Ti3GaC (P4/mbm)

The starting structure is a calculated one from the Alexandria database (agm003052406).

How was it computed?
Our DFT code relaxed the cell in r2SCAN, with our DFT code's soft PAW datasets, plane waves to 500 eV, Gaussian smearing of 0.1 eV. That geometry also served for the hybrid HSE06 (our DFT code). A copy was also relaxed with PBEsol (our DFT code).

Computing times, on virtual CPUs of a shared Intel Xeon server
Method | k-points | One run
r2SCAN (our DFT code) | 5×5×7 | 41 s on 1 CPU
r2SCAN (VASP) | 5×5×7 | not given
PBEsol (our DFT code) | 5×5×7 | 26 s on 1 CPU
mBEEF (VASP) | 5×5×7 | not given
r2SCAN (our DFT code, second run) | 5×5×7 | 24 s on 1 CPU
HSE06 (our DFT code) | 5×5×7 | 89 s on 4 CPUs
HISS (our DFT code) | 5×5×7 | 95 s on 4 CPUs
One run is the wall time to compute the 10-atom cell from scratch, at fixed geometry with those k-points, plus any analysis of its bands, orbitals and charges, which differs between methods.

The formation energy's elemental references include diamond-cubic C. HSE06 tends to make a metal's bands too wide and its moments too large, so a GGA is often nearer to measurement. The density of states is a broadened average over interpolated bands, and can be 20% or more from the value at the Fermi level itself.

Where are the atoms?
The crystal is tetragonal (P4/mbm). Its primitive cell in JSON:
{"lattice_angstrom": [[5.8308, 0.0, 0.0], [0.0, 5.8308, 0.0], [0.0, 0.0, 4.1855]], "species": ["C", "C", "Ti", "Ti", "Ti", "Ti", "Ti", "Ti", "Ga", "Ga"], "fractional": [[0.0, 0.0, 0.5], [0.5, 0.5, 0.5], [0.0, 0.0, 0.0], [0.5, 0.5, 0.0], [0.2202, 0.7202, 0.5], [0.7798, 0.2798, 0.5], [0.2798, 0.2202, 0.5], [0.7202, 0.7798, 0.5], [0.0, 0.5, 0.0], [0.5, 0.0, 0.0]]}

What is known of its stability?
At 0 K, PBEsol finds no imaginary vibration at the zone centre. The machine-learned potential PET-OMAD-S relaxes the crystal into a higher symmetry, or very nearly so.

What does the calculation predict?
Method | Formation energy (eV/atom) | Volume per atom (Å³) | Bulk modulus (GPa) | Density of states at E_F (states/eV per atom)
r2SCAN | −0.743 | 14.23 | n/a | 0.57
HSE06 | n/a | n/a | n/a | 0.42
PBEsol | −0.700 | 13.94 | 166 | 0.60

It has no band gap in r2SCAN, and the states at the Fermi level are mainly Ti d. It has none in HSE06 or HISS either.